Mg4HfZrTi2O12 (R3)

This crystal was modelled from MgTiO3 (R3c) by making a 2 + 2 superlattice of Ti and Zr (0001) planes, then replacing 50% of the Zr by Hf in an ordered pattern.

Method
Structure relaxed by r2SCAN in the program VASP. Also run on that structure: the hybrid HSE06 (VASP). Relaxed separately: PBEsol (VASP).

Computing times, on virtual CPUs of a shared Intel Xeon server
Method | k-points | One run
r2SCAN (VASP) | 5×5×5 | not given
r2SCAN (GPAW) | 5×5×5 | 26 min on 8 CPUs
PBEsol (VASP) | 5×5×5 | not given
TPSS (VASP) | 5×5×5 | not given
B3LYP (VASP) | 3×3×3 | not given
HSE06 (VASP) | 3×3×3 | not given
One run is the wall time to compute the 20-atom cell from scratch, at fixed geometry with those k-points, plus any analysis of its bands, orbitals and charges, which differs between methods.

Structure
The crystal is trigonal, R3 (No. 146, hexagonal axes), with a = 5.165 Å, c = 27.939 Å. Its sites are O 9b (0.3055, 0.3011, 0.1968), 9b (0.6377, 0.0134, 0.0287), 9b (0.3722, 0.0111, 0.2812), 9b (0.0383, 0.3693, 0.1106); Mg 3a (0, 0, 0.0015), 3a (0, 0, 0.4977), 3a (0, 0, 0.2512), 3a (0, 0, 0.7469); Hf 3a (0, 0, 0.8947); Ti 3a (0, 0, 0.3928), 3a (0, 0, 0.6444); Zr 3a (0, 0, 0.1420). Hf has 6 O at 1.99 to 2.18 Å; Mg has 6 O at 2.02 to 2.19 Å; Zr has 6 O at 2.02 to 2.19 Å.

Properties
Property | r2SCAN | HSE06 | PBEsol
Band gap (eV) | 3.89 | 5.12 | 3.48
Formation energy (eV/atom) | −3.369 | n/a | −3.145
Volume per atom (Å³) | 10.76 | n/a | 10.74
Harmonic-mean electron mass (m_e) | 4.896 | n/a | 4.117
Harmonic-mean hole mass (m_e) | 3.33 | n/a | 3.53

In r2SCAN the gap is indirect; the valence edge is mainly O p; the conduction edge is mainly Ti d. N12 in the program VASP disagrees on the harmonic-mean hole mass, giving 2.40 m_e.

Stability
At 0 K, the machine-learned potential SevenNet-0+D3(BJ) finds no imaginary vibration in a supercell of 80 atoms.